Relaxed structures: SrCaAgSb

In SrCaAgSb, every Sb atom was replaced by P, As or Bi. Each began in the structure of SrCaAgSb, and the atoms and the lattice relaxed within its symmetry.

SrCaAgSb (F-43m), relaxed in PBEsol (VASP):
{"group": "F-43m", "cell": {"a": 7.639}, "sites": [["Ag", "4c", 0.25, 0.25, 0.25], ["Ca", "4b", 0, 0, 0.5], ["Sb", "4d", 0.25, 0.25, 0.75], ["Sr", "4a", 0, 0, 0]]}

SrCaAgSb (F-43m), relaxed in WC (Quantum ESPRESSO):
{"group": "F-43m", "cell": {"a": 7.634}, "sites": [["Ag", "4c", 0.25, 0.25, 0.25], ["Ca", "4b", 0, 0, 0.5], ["Sb", "4d", 0.25, 0.25, 0.75], ["Sr", "4a", 0, 0, 0]]}

SrCaAgP (F-43m), relaxed in PBEsol (VASP):
{"group": "F-43m", "cell": {"a": 7.274}, "sites": [["Ag", "4c", 0.25, 0.25, 0.25], ["Ca", "4b", 0, 0, 0.5], ["P", "4d", 0.25, 0.25, 0.75], ["Sr", "4a", 0, 0, 0]]}

SrCaAgAs (F-43m), relaxed in PBEsol (VASP):
{"group": "F-43m", "cell": {"a": 7.383}, "sites": [["Ag", "4c", 0.25, 0.25, 0.25], ["As", "4d", 0.25, 0.25, 0.75], ["Ca", "4b", 0, 0, 0.5], ["Sr", "4a", 0, 0, 0]]}

SrCaAgBi (F-43m), relaxed in PBEsol (VASP):
{"group": "F-43m", "cell": {"a": 7.737}, "sites": [["Ag", "4c", 0.25, 0.25, 0.25], ["Bi", "4d", 0.25, 0.25, 0.75], ["Ca", "4b", 0, 0, 0.5], ["Sr", "4a", 0, 0, 0]]}

SrCaAgBi (F-43m), relaxed in WC (Quantum ESPRESSO):
{"group": "F-43m", "cell": {"a": 7.735}, "sites": [["Ag", "4c", 0.25, 0.25, 0.25], ["Bi", "4d", 0.25, 0.25, 0.75], ["Ca", "4b", 0, 0, 0.5], ["Sr", "4a", 0, 0, 0]]}

SrCaAgBi (F-43m), held on the lattice of SrCaAgSb, relaxed in r2SCAN (VASP):
{"group": "F-43m", "cell": {"a": 7.747}, "sites": [["Ag", "4c", 0.25, 0.25, 0.25], ["Bi", "4d", 0.25, 0.25, 0.75], ["Ca", "4b", 0, 0, 0.5], ["Sr", "4a", 0, 0, 0]]}

SrCaAgBi (F-43m), held on the lattice of SrCaAgSb, relaxed in PBEsol (VASP):
{"group": "F-43m", "cell": {"a": 7.639}, "sites": [["Ag", "4c", 0.25, 0.25, 0.25], ["Bi", "4d", 0.25, 0.25, 0.75], ["Ca", "4b", 0, 0, 0.5], ["Sr", "4a", 0, 0, 0]]}
